Relaxed structures: TbRh2B2C

Films of TbRh2B2C with (100) faces were cut to different thicknesses. Each has the bulk's composition, and bare surfaces. The in-plane lattice was held at the bulk's, and all atoms relaxed.

TbRh2B2C (I4/mmm), spin-polarized, relaxed in PBEsol:
{"group": "I4/mmm", "cell": {"a": 3.754, "c": 10.23}, "sites": [["B", "4e", 0, 0, 0.3538], ["C", "2b", 0, 0, 0.5], ["Rh", "4d", 0, 0.5, 0.25], ["Tb", "2a", 0, 0, 0]]}

The (100) surface of TbRh2B2C (I4/mmm), 3.8 Å film, spin-polarized, relaxed in PBEsol:
12
Lattice="10.2299 0 0 0 3.7542 0 0 0 14.8772" pbc="T T F"
Rh 2.452 0 6.482
Rh 7.778 0 6.482
C 0 1.877 6.544
B 1.472 1.877 6.691
B 8.757 1.877 6.691
Tb 5.115 1.877 6.853
Tb 0 0 8.024
B 3.642 0 8.187
B 6.587 0 8.187
C 5.115 0 8.334
Rh 2.663 1.877 8.396
Rh 7.567 1.877 8.396

The (100) surface of TbRh2B2C (I4/mmm), 5.6 Å film, spin-polarized, relaxed in PBEsol:
18
Lattice="10.2299 0 0 0 3.7542 0 0 0 16.7543" pbc="T T F"
Rh 2.489 0 6.502
Rh 7.741 0 6.502
C 0 1.877 6.519
B 1.455 1.877 6.601
B 8.774 1.877 6.601
Tb 5.115 1.877 6.736
Tb 0 0 8.377
B 3.596 0 8.377
C 5.115 0 8.377
B 6.634 0 8.377
Rh 2.573 1.877 8.377
Rh 7.657 1.877 8.377
Tb 5.115 1.877 10.018
C 0 1.877 10.235
B 1.455 1.877 10.153
B 8.774 1.877 10.153
Rh 2.489 0 10.252
Rh 7.741 0 10.252

The (100) surface of TbRh2B2C (I4/mmm), 7.5 Å film, spin-polarized, relaxed in PBEsol:
24
Lattice="10.2299 0 0 0 3.7542 0 0 0 18.6315" pbc="T T F"
Rh 2.489 0 6.487
Rh 7.74 0 6.487
C 0 1.877 6.481
B 1.457 1.877 6.598
B 8.773 1.877 6.598
Tb 5.115 1.877 6.893
Tb 0 0 8.228
B 3.607 0 8.322
B 6.622 0 8.322
Rh 2.55 1.877 8.383
Rh 7.68 1.877 8.383
C 5.115 0 8.477
Rh 2.565 0 10.248
Rh 7.665 0 10.248
C 0 1.877 10.154
B 1.507 1.877 10.309
B 8.722 1.877 10.309
Tb 5.115 1.877 10.403
Tb 0 0 11.738
B 3.658 0 12.033
B 6.572 0 12.033
Rh 2.626 1.877 12.144
Rh 7.604 1.877 12.144
C 5.115 0 12.151
